Computed properties of Zn3WS6 (Fm-3m)

Zn3WS6 was derived from Ba3WO6 (Fm-3m) by replacing O by S, then replacing Ba by Zn.

Method
The geometry is from PBE (Quantum ESPRESSO, 60 Ry cutoff) under symmetry constraints. Values from the machine-learned potential PET-OMat-S follow a separate relaxation.

Computing times, on virtual CPUs of a shared server
Method | k-points | One run
PBE (Quantum ESPRESSO) | 5×5×5 | 2.1 min on 4 CPUs
HSEsol (VASP) | 3×3×3 | not given
PET-OMat-S | n/a | under 1 s on 1 CPU
One run is the wall time to compute the 10-atom cell from scratch, at fixed geometry with those k-points, plus any analysis of its bands, orbitals and charges, which differs between methods.

A machine-learned potential finds that this structure, once disturbed, distorts and gains at least 665 meV per atom. The density of states is a broadened average over interpolated bands, and can be 20% or more from the value at the Fermi level itself. In a related crystal, the density of states at E_F still moved on a denser k-mesh. The formation energy's elemental references include the S8 molecule.

Structure
The crystal is cubic (Fm-3m). Its primitive cell in POSCAR format:
Zn3WS6
1.0
0 4.7479 4.7479
4.7479 0 4.7479
4.7479 4.7479 0
S Zn W
6 3 1
Direct
0.7534 0.2466 0.7534
0.2466 0.7534 0.7534
0.7534 0.2466 0.2466
0.2466 0.2466 0.7534
0.2466 0.7534 0.2466
0.7534 0.7534 0.2466
0.75 0.75 0.75
0.5 0.5 0.5
0.25 0.25 0.25
0 0 0

Properties
Method | Formation energy (eV/atom) | Volume per atom (Å³) | Density of states at E_F (states/eV per atom)
PBE | 0.246 | 21.41 | 0.81
PET-OMat-S | 0.276 | 21.47 | n/a

It has no band gap in PBE, and the states at the Fermi level are mainly S p.

Stability
At 0 K, PET-OMat-S finds it unstable, with imaginary vibration at the zone centre (down to 203i cm⁻¹). In PBE it is unstable against its elements.